Relaxed structures: NbNBr

A uniaxial stress strained NbNBr along [100]. Positive strain is tensile. Indices refer to the conventional cell of the ordered crystal (Pmn21). The atoms and the rest of the lattice relaxed, so that the only stress is the imposed one.

NbNBr (Pmn21), unstable to distortion according to a learned potential, relaxed in rev-vdW-DF2 (Quantum ESPRESSO):
{"group": "Pmn2_1", "cell": {"a": 3.247, "b": 8.022, "c": 4.94}, "sites": [["Br", "2a", 0, 0.1531, 0.2927], ["N", "2a", 0, 0.4311, 0.7297], ["Nb", "2a", 0, 0.6091, 0.9777]]}

NbNBr (Pmn21), +0.5% uniaxial strain along [100], relaxed in r2SCAN+D3(BJ) (VASP):
{"group": "Pmn2_1", "cell": {"a": 3.257, "b": 7.951, "c": 4.948}, "sites": [["Br", "2a", 0, 0.1514, 0.2963], ["N", "2a", 0, 0.4338, 0.7266], ["Nb", "2a", 0, 0.6091, 0.9772]]}

NbNBr (Pmn21), +0.5% uniaxial strain along [100], relaxed in rev-vdW-DF2 (Quantum ESPRESSO):
{"group": "Pmn2_1", "cell": {"a": 3.263, "b": 8.012, "c": 4.932}, "sites": [["Br", "2a", 0, 0.1533, 0.2928], ["N", "2a", 0, 0.4312, 0.729], ["Nb", "2a", 0, 0.6089, 0.9782]]}

NbNBr (Pmn21), +1% uniaxial strain along [100], relaxed in r2SCAN+D3(BJ) (VASP):
{"group": "Pmn2_1", "cell": {"a": 3.273, "b": 7.941, "c": 4.94}, "sites": [["Br", "2a", 0, 0.1516, 0.2963], ["N", "2a", 0, 0.434, 0.726], ["Nb", "2a", 0, 0.609, 0.9777]]}

NbNBr (Pmn21), +1% uniaxial strain along [100], relaxed in rev-vdW-DF2 (Quantum ESPRESSO):
{"group": "Pmn2_1", "cell": {"a": 3.279, "b": 8.001, "c": 4.924}, "sites": [["Br", "2a", 0, 0.1535, 0.2928], ["N", "2a", 0, 0.4314, 0.7284], ["Nb", "2a", 0, 0.6087, 0.9788]]}

NbNBr (Pmn21), +1.5% uniaxial strain along [100], relaxed in r2SCAN+D3(BJ) (VASP):
{"group": "Pmn2_1", "cell": {"a": 3.289, "b": 7.931, "c": 4.932}, "sites": [["Br", "2a", 0, 0.1518, 0.2964], ["N", "2a", 0, 0.4342, 0.7254], ["Nb", "2a", 0, 0.6089, 0.9782]]}

NbNBr (Pmn21), +1.5% uniaxial strain along [100], relaxed in rev-vdW-DF2 (Quantum ESPRESSO):
{"group": "Pmn2_1", "cell": {"a": 3.296, "b": 7.991, "c": 4.915}, "sites": [["Br", "2a", 0, 0.1537, 0.2928], ["N", "2a", 0, 0.4315, 0.7277], ["Nb", "2a", 0, 0.6086, 0.9795]]}

NbNBr (Pmn21), +1.5% uniaxial strain along [100], other dimensions held, relaxed in r2SCAN+D3(BJ) (VASP):
{"group": "Pmn2_1", "cell": {"a": 3.289, "b": 7.955, "c": 4.959}, "sites": [["Br", "2a", 0, 0.1527, 0.2986], ["N", "2a", 0, 0.4353, 0.7238], ["Nb", "2a", 0, 0.608, 0.9776]]}

NbNBr (Pmn21), +1.5% uniaxial strain along [100], other dimensions held, relaxed in rev-vdW-DF2 (Quantum ESPRESSO):
{"group": "Pmn2_1", "cell": {"a": 3.296, "b": 8.022, "c": 4.94}, "sites": [["Br", "2a", 0, 0.1549, 0.2948], ["N", "2a", 0, 0.4327, 0.7263], ["Nb", "2a", 0, 0.6077, 0.9789]]}
